Relaxed structures: CaMoO4

In CaMoO4, one Mo atom in 8 was replaced by K, Er or Lu. All runs used one cell of 48 atoms, in which the atoms and the lattice relaxed.

K substituting for Mo in CaMoO4 (I41/a), 1 in 8, spin-polarized, relaxed in PBEsol:
{"group": "I-4", "cell": {"a": 7.396, "c": 22.921}, "sites": [["Ca", "4e", 0, 0, 0.2453], ["Ca", "4f", 0, 0.5, 0.5064], ["Ca", "8g", 0.2361, 0.2478, 0.6228], ["K", "2c", 0, 0.5, 0.25], ["Mo", "2a", 0, 0, 0], ["Mo", "2b", 0, 0, 0.5], ["Mo", "2d", 0, 0.5, 0.75], ["Mo", "8g", 0.2264, 0.7279, 0.1274], ["O", "8g", 0.0197, 0.2257, 0.3152], ["O", "8g", 0.0244, 0.7822, 0.1665], ["O", "8g", 0.0446, 0.195, 0.5428], ["O", "8g", 0.0539, 0.7774, 0.6687], ["O", "8g", 0.0551, 0.6966, 0.7914], ["O", "8g", 0.0571, 0.3091, 0.4252], ["O", "8g", 0.0633, 0.1932, 0.0412], ["O", "8g", 0.0693, 0.292, 0.9101]]}

Er substituting for Mo in CaMoO4 (I41/a), 1 in 8, spin-polarized, relaxed in PBEsol:
{"group": "I-4", "cell": {"a": 7.413, "c": 22.502}, "sites": [["Ca", "4e", 0, 0, 0.2501], ["Ca", "4f", 0, 0.5, 0.501], ["Ca", "8g", 0.2448, 0.2494, 0.6248], ["Er", "2c", 0, 0.5, 0.25], ["Mo", "2a", 0, 0, 0], ["Mo", "2b", 0, 0, 0.5], ["Mo", "2d", 0, 0.5, 0.75], ["Mo", "8g", 0.2443, 0.7452, 0.1249], ["O", "8g", 0.0427, 0.197, 0.5429], ["O", "8g", 0.044, 0.6964, 0.7931], ["O", "8g", 0.0456, 0.1967, 0.0429], ["O", "8g", 0.048, 0.7787, 0.17], ["O", "8g", 0.0489, 0.7296, 0.2975], ["O", "8g", 0.0513, 0.2954, 0.4197], ["O", "8g", 0.0565, 0.2882, 0.9172], ["O", "8g", 0.0585, 0.7916, 0.6675]]}

Lu substituting for Mo in CaMoO4 (I41/a), 1 in 8, spin-polarized, relaxed in PBEsol:
{"group": "I-4", "cell": {"a": 7.413, "c": 22.581}, "sites": [["Ca", "4e", 0, 0, 0.2492], ["Ca", "4f", 0, 0.5, 0.5015], ["Ca", "8g", 0.2429, 0.2467, 0.6247], ["Lu", "2c", 0, 0.5, 0.25], ["Mo", "2a", 0, 0, 0], ["Mo", "2b", 0, 0, 0.5], ["Mo", "2d", 0, 0.5, 0.75], ["Mo", "8g", 0.2397, 0.7458, 0.1238], ["O", "8g", 0.0424, 0.1965, 0.5431], ["O", "8g", 0.0441, 0.783, 0.1683], ["O", "8g", 0.0445, 0.1966, 0.0429], ["O", "8g", 0.0456, 0.7338, 0.2983], ["O", "8g", 0.0492, 0.6948, 0.7931], ["O", "8g", 0.0514, 0.2972, 0.4207], ["O", "8g", 0.0554, 0.2895, 0.9173], ["O", "8g", 0.0668, 0.7932, 0.6681]]}
